Crystal record: Mg2CdZn2O5 (R-3m)

The starting structure is that of ZnO (Fm-3m), with 2/5 of the Zn replaced by Mg and 1/5 of the Zn replaced by Cd in one ordered arrangement.

How was it computed?
r2SCAN: meta-GGA DFT (VASP), gave the structure
HSE06: hybrid DFT (VASP), at the r2SCAN geometry

Computing times, on virtual CPUs of a shared Intel Xeon server
Method | k-points | One run
r2SCAN (VASP) | 9×9×9 | 2.7 min on 6 CPUs
DD-r2SCANH (VASP) | 5×5×5 | 17 min on 16 CPUs
HSE06 (VASP) | 5×5×5 | 21 min on 16 CPUs
One run is the wall time to compute the 10-atom cell from scratch, at fixed geometry with those k-points, plus any analysis of its bands, orbitals and charges, which differs between methods. One run of DD-r2SCANH (VASP) leaves out the run for its permittivity.

For the thermal conductivity, force constants were fitted to randomly displaced supercells, with k-meshes of their own, for the phonons' Boltzmann equation with three-phonon, four-phonon and isotope scattering. The crystal is perfect, ordered and at its 0 K volume, and conduction and scattering by electrons are left out. With r2SCAN or PBEsol, half of about 90 measured crystals came within a fifth and nine in ten within a factor of 2, not counting the softest and most anharmonic, for which no value is given. Heat that tunnels between modes is added, by Wigner's formula. Where no program gave Born charges under r2SCAN, PBEsol's were used, which in eleven tests changed a value by up to 4%. A random alloy can conduct several times less than an ordered one, and tens of times less if its masses differ widely. A learned potential lacks long-range dipole forces, and is typically 10 to 25% from DFT.

Where are the atoms?
The crystal is trigonal (R-3m). Its primitive cell in fractional coordinates:
a, b, c = 3.059, 3.059, 12.732 Å; α, β, γ = 96.9°, 96.9°, 60°
O 0.1016 0.1016 0.3047
O 0.5 0.5 0.5
O 0.8984 0.8984 0.6953
O 0.2932 0.2932 0.8795
O 0.7068 0.7068 0.1205
Mg 0.4039 0.4039 0.2117
Mg 0.5961 0.5961 0.7883
Zn 0.801 0.801 0.403
Zn 0.199 0.199 0.597
Cd 0 0 0

What does the calculation predict?
Property | r2SCAN | HSE06
Band gap (eV) | 2.09 | 3.17
Formation energy (eV/atom) | −2.058 | n/a
Volume per atom (Å³) | 10.22 | n/a
Mean lattice thermal conductivity at 300 K (W/(m K)) | 6.97 | n/a

In r2SCAN the gap is nearly direct; the valence edge is mainly O p. The hybrid DD-r2SCANH in the program VASP disagrees on the band gap, giving 4.03 eV.

What is known of its stability?
At 0 K, PBEsol in the program VASP finds no imaginary vibration at the zone centre.